Crystal record: CaAu2In (P4/mmm)

The starting structure is a calculated one from the Alexandria database (agm003177657).

Our DFT code relaxed the cell in r2SCAN, with our DFT code's soft PAW datasets, plane waves to 500 eV, Gaussian smearing of 0.1 eV. A copy was also relaxed with the hybrid HSE06 (our DFT code).

Computing times, on virtual CPUs of a shared AMD EPYC server
Method | k-points | One run
r2SCAN (our DFT code) | 8×8×9 | 34 s on 1 CPU
r2SCAN (VASP) | 8×8×9 | not given
MS2 (GPAW) | 8×8×9 | not given
HSE06 (our DFT code) | 7×7×7 | 28 s on 4 CPUs
One run is the wall time to compute the 4-atom cell from scratch, at fixed geometry with those k-points, plus any analysis of its bands, orbitals and charges, which differs between methods.

The plasma energy is the unscreened one, from the bands' slopes on the Fermi surface, which was sampled on a fine grid of its own, and not on the k-mesh. It is not the plasmon's energy, which is shifted by transitions between bands. Among metals that have been measured, Drude fits to optical data mostly come within 10% of such values for simple and noble metals. They are up to about 40% lower for transition metals and their compounds, and lower still for strongly correlated ones. The mean over directions is a root mean square. Spin-orbit coupling can matter with Au: in tests on metals with 5d elements, it lowered the plasma energy by 5% typically and 17% at most. The product ρλ of resistivity and mean free path follows from the Fermi surface alone, which was sampled on a fine grid of its own, and not on the k-mesh. It assumes one mean free path λ for all electrons, and gives neither ρ nor λ by itself. The smaller it is, the less resistivity a thin film's or wire's surfaces add. As a guide to real films it is rough: among metals that have been measured, fits to resistivity against thickness match it for some, and are larger for most, at times tenfold. The mean over directions is a harmonic one. Spin-orbit coupling can matter with Au: in tests on W and Pt, it raised ρλ by 10 to 25%. HSE06 tends to make a metal's bands too wide and its moments too large, so a GGA is often nearer to measurement.

data_CaAu2In
_symmetry_space_group_name_H-M 'P4/mmm'
_symmetry_Int_Tables_number 123
_cell_length_a 4.751
_cell_length_b 4.751
_cell_length_c 3.821
_cell_angle_alpha 90
_cell_angle_beta 90
_cell_angle_gamma 90
loop_
_atom_site_label
_atom_site_fract_x
_atom_site_fract_y
_atom_site_fract_z
Ca1 0 0 0
In1 0.5 0.5 0
Au1 0 0.5 0.5

Method | Formation energy (eV/atom) | Volume per atom (Å³) | Drude plasma energy (mean over directions), in eV | Resistivity times mean free path, ρλ (mean over directions), in 10⁻¹⁶ Ω m²
r2SCAN | −0.572 | 21.56 | 7.21 | 10.69
HSE06 | −0.504 | 21.87 | n/a | n/a

It has no band gap in r2SCAN. It has none in HSE06 either. GAM in the program VASP disagrees on the volume per atom, giving 23.63 Å³.

At 0 K, r2SCAN finds no imaginary vibration at the zone centre, though PBEsol in our DFT code finds an imaginary vibration in a supercell of 144 atoms, which may only come from too few k-points.